Relaxed structures: VSe2

One point defect at a time was put into VSe2: V vacancy (site 1 of 2); Se vacancy (site 2 of 2); N interstitial. The perfect cell has 36 atoms. Its lattice was held, and the atoms relaxed.

VSe2 (P63/mmc), spin-polarized, relaxed in r2SCAN+D3(BJ):
{"group": "P6_3/mmc", "cell": {"a": 3.364, "c": 24.863}, "sites": [["Se", "4f", "1/3", "2/3", 0.1869], ["Se", "4f", "1/3", "2/3", 0.5621], ["V", "2a", 0, 0, 0], ["V", "2b", 0, 0, 0.25]]}

A neutral V vacancy (site 1 of 2) in VSe2 (P63/mmc), 36-atom cell, spin-polarized, relaxed in r2SCAN+D3(BJ):
{"group": "P-31m", "cell": {"a": 5.826, "c": 24.863}, "sites": [["Se", "6k", 0, 0.3279, 0.0578], ["Se", "6k", 0, 0.3331, 0.6942], ["Se", "6k", 0, 0.3333, 0.4377], ["Se", "6k", 0, 0.3344, 0.8206], ["V", "1b", 0, 0, 0.5], ["V", "2c", "1/3", "2/3", 0], ["V", "2d", "1/3", "2/3", 0.5], ["V", "2e", 0, 0, 0.2423], ["V", "4h", "1/3", "2/3", 0.2425]]}

A neutral V vacancy (site 1 of 2) in VSe2 (P63/mmc), 36-atom cell, spin-polarized, relaxed in rVV10:
{"group": "P-31m", "cell": {"a": 5.881, "c": 25.011}, "sites": [["Se", "6k", 0, 0.3257, 0.0587], ["Se", "6k", 0, 0.3331, 0.6921], ["Se", "6k", 0, 0.3333, 0.4367], ["Se", "6k", 0, 0.3346, 0.8201], ["V", "1b", 0, 0, 0.5], ["V", "2c", "1/3", "2/3", 0], ["V", "2d", "1/3", "2/3", 0.5], ["V", "2e", 0, 0, 0.2436], ["V", "4h", "1/3", "2/3", 0.2438]]}

A neutral Se vacancy (site 2 of 2) in VSe2 (P63/mmc), 36-atom cell, spin-polarized, relaxed in r2SCAN+D3(BJ):
{"group": "P31m", "cell": {"a": 5.826, "c": 24.863}, "sites": [["Se", "1a", 0, 0, 0.0592], ["Se", "1a", 0, 0, 0.4444], ["Se", "1a", 0, 0, 0.7518], ["Se", "2b", "1/3", "2/3", 0.0666], ["Se", "2b", "1/3", "2/3", 0.437], ["Se", "2b", "1/3", "2/3", 0.6823], ["Se", "2b", "1/3", "2/3", 0.8214], ["Se", "3c", 0, 0.3255, 0.9403], ["Se", "3c", 0, 0.3255, 0.5633], ["Se", "3c", 0, 0.3328, 0.3149], ["Se", "3c", 0, 0.3328, 0.1887], ["V", "3c", 0, 0.5857, 0.7518], ["V", "3c", 0, 0.6419, 0.0028], ["V", "3c", 0, 0.6421, 0.5009], ["V", "3c", 0, 0.6664, 0.2518]]}

A neutral Se vacancy (site 2 of 2) in VSe2 (P63/mmc), 36-atom cell, spin-polarized, relaxed in rVV10:
{"group": "P31m", "cell": {"a": 5.881, "c": 25.011}, "sites": [["Se", "1a", 0, 0, 0.0653], ["Se", "1a", 0, 0, 0.4384], ["Se", "1a", 0, 0, 0.752], ["Se", "2b", "1/3", "2/3", 0.0659], ["Se", "2b", "1/3", "2/3", 0.4377], ["Se", "2b", "1/3", "2/3", 0.6829], ["Se", "2b", "1/3", "2/3", 0.8208], ["Se", "3c", 0, 0.3308, 0.564], ["Se", "3c", 0, 0.3309, 0.9396], ["Se", "3c", 0, 0.3333, 0.3156], ["Se", "3c", 0, 0.3333, 0.188], ["V", "3c", 0, 0.587, 0.7518], ["V", "3c", 0, 0.6634, 0.5008], ["V", "3c", 0, 0.6636, 0.0029], ["V", "3c", 0, 0.6666, 0.2518]]}

A neutral N interstitial in VSe2 (P63/mmc), 36-atom cell, spin-polarized, relaxed in r2SCAN+D3(BJ):
37
Lattice="0 5.8258 0 -5.0453 -2.9129 0 0 0 24.8633" pbc="T T T"
V -3.334 -0.008 0.041
V -1.674 2.943 0.041
V -0.007 -0.004 0.053
Se -5.036 -0.963 1.577
Se -1.673 -0.966 1.601
Se -3.352 1.946 1.577
Se -3.358 -1.939 4.594
Se -5.039 0.975 4.597
Se -1.675 0.975 4.597
V -5.04 -2.91 6.162
V -3.357 0.004 6.16
V -1.675 2.916 6.16
Se -3.357 -1.938 7.72
Se -5.039 0.974 7.73
Se -1.676 0.975 7.73
Se -1.705 -0.985 10.749
Se -4.998 -0.99 10.759
Se -3.356 1.993 10.759
V -0.14 -0.081 12.317
V -3.341 0.163 12.298
V -1.529 2.851 12.298
Se -3.364 -1.942 13.675
Se -5.023 0.968 13.904
Se -1.673 0.991 13.904
Se -2.131 -1.23 16.442
Se -0.136 1.849 17.234
Se -3.511 1.871 17.234
N -1.431 -0.826 18.076
V -3.222 -0.188 18.614
V -1.774 3.13 18.614
V -4.988 -2.88 18.944
Se -5.013 -0.859 20.252
Se -3.251 1.914 20.252
Se -1.694 -0.978 20.536
Se -3.366 -1.943 23.365
Se -5.027 0.975 23.369
Se -1.669 0.985 23.369

A neutral N interstitial in VSe2 (P63/mmc), 36-atom cell, spin-polarized, relaxed in rVV10:
37
Lattice="0 5.8812 0 -5.0932 -2.9406 0 0 0 25.0107" pbc="T T T"
V -5.078 -2.932 0.082
V -3.361 0.005 0.072
V -1.676 2.967 0.072
Se -5.071 -0.965 1.641
Se -3.372 1.972 1.641
Se -1.677 -0.968 1.651
Se -3.41 -1.969 4.61
Se -1.711 0.972 4.61
Se -0.014 3.913 4.61
V -3.41 -0.009 6.2
V -0.016 -0.009 6.201
V -1.713 2.932 6.2
Se -3.412 -1.97 7.79
Se -1.715 0.971 7.793
Se -0.016 3.911 7.793
Se -1.75 -1.01 10.741
Se -0.03 1.927 10.757
Se -3.44 1.951 10.757
V -0.103 -0.059 12.329
V -3.423 0.019 12.311
V -1.695 2.907 12.311
Se -3.453 -1.993 13.846
Se -1.741 0.97 13.919
Se -0.03 3.888 13.919
Se -2.076 -1.199 16.519
Se -3.495 1.919 17.322
Se -0.085 1.895 17.322
N -1.392 -0.803 18.204
V -3.203 -0.15 18.741
V -1.732 3.182 18.741
V -4.978 -2.874 19.066
Se -5.006 -0.839 20.413
Se -3.23 1.965 20.413
Se -1.655 -0.956 20.705
Se -3.382 -1.952 23.508
Se -5.062 0.993 23.514
Se -1.671 1.001 23.514
